Relaxed structures: SiO2

One point defect at a time was put into SiO2: Si vacancy; O vacancy; Si interstitial. The perfect cell has 24 atoms. Its lattice was held, and the atoms relaxed.

SiO2 (I4/mcm), relaxed in rev-vdW-DF2 (VASP):
{"group": "I4/mcm", "cell": {"a": 5.656, "c": 4.744}, "sites": [["O", "8h", 0.1477, 0.3523, 0.5], ["Si", "4b", 0, 0.5, 0.25]]}

A neutral Si vacancy in SiO2 (I4/mcm), 24-atom cell, spin-polarized, relaxed in rev-vdW-DF2 (VASP):
{"group": "I-4m2", "cell": {"a": 7.999, "c": 9.487}, "sites": [["O", "8i", 0, 0.1477, 0.3754], ["O", "8i", 0, 0.1506, 0.8674], ["O", "8i", 0, 0.3518, 0.1256], ["O", "8i", 0, 0.3527, 0.6248], ["Si", "2b", 0, 0, 0.5], ["Si", "2c", 0, 0.5, 0.25], ["Si", "2d", 0, 0.5, 0.75], ["Si", "4e", 0, 0, 0.2482], ["Si", "4f", 0, 0.5, 0.0015]]}

A neutral O vacancy in SiO2 (I4/mcm), 24-atom cell, relaxed in rev-vdW-DF2 (VASP):
{"group": "Imm2", "cell": {"a": 7.999, "b": 9.487, "c": 7.999}, "sites": [["O", "2a", 0, 0, 0.3418], ["O", "2b", 0, 0.5, 0.3543], ["O", "2b", 0, 0.5, 0.6484], ["O", "4c", 0.1476, 0, 0.9986], ["O", "4c", 0.1476, 0.5, 0.9982], ["O", "4d", 0, 0.2475, 0.8528], ["O", "4d", 0, 0.2519, 0.1484], ["O", "8e", 0.1473, 0.2472, 0.5011], ["Si", "4d", 0, 0.1183, 0.5007], ["Si", "4d", 0, 0.1252, 0.0039], ["Si", "4d", 0, 0.3732, 0.5013], ["Si", "4d", 0, 0.3748, 0.9982]]}

A neutral Si interstitial in SiO2 (I4/mcm), 24-atom cell, relaxed in rev-vdW-DF2 (VASP):
25
Lattice="-5.6564 0 4.7437 0 -5.6564 -4.7437 5.6564 0 4.7437" pbc="T T T"
Si 0.316 -5.365 -3.647
O -0.858 -5.093 -2.407
Si 0.62 -3.174 -1.288
O 0.857 -4.92 -0.242
O -2.129 -3.893 0.013
O -0.569 -0.744 0.018
O 3.675 -3.44 0.199
Si -2.977 -3.105 1.215
Si 3.032 -2.428 1.349
O -4.232 -3.977 1.91
O -0.816 -4.938 2.134
O 1.036 -0.855 2.203
O 2.07 -3.389 2.33
O -2.058 -2.387 2.374
O 3.836 -1.833 2.659
Si -0.004 -5.602 3.441
Si 0.043 -0.343 3.388
Si 2.895 -2.82 3.648
Si -2.86 -2.549 3.811
O 0.783 -4.538 4.425
O -0.526 -1.144 4.702
O 2.117 -1.98 4.847
O -3.12 -1.322 4.959
Si 0.168 -0.089 5.803
O 1.008 -0.763 7.072
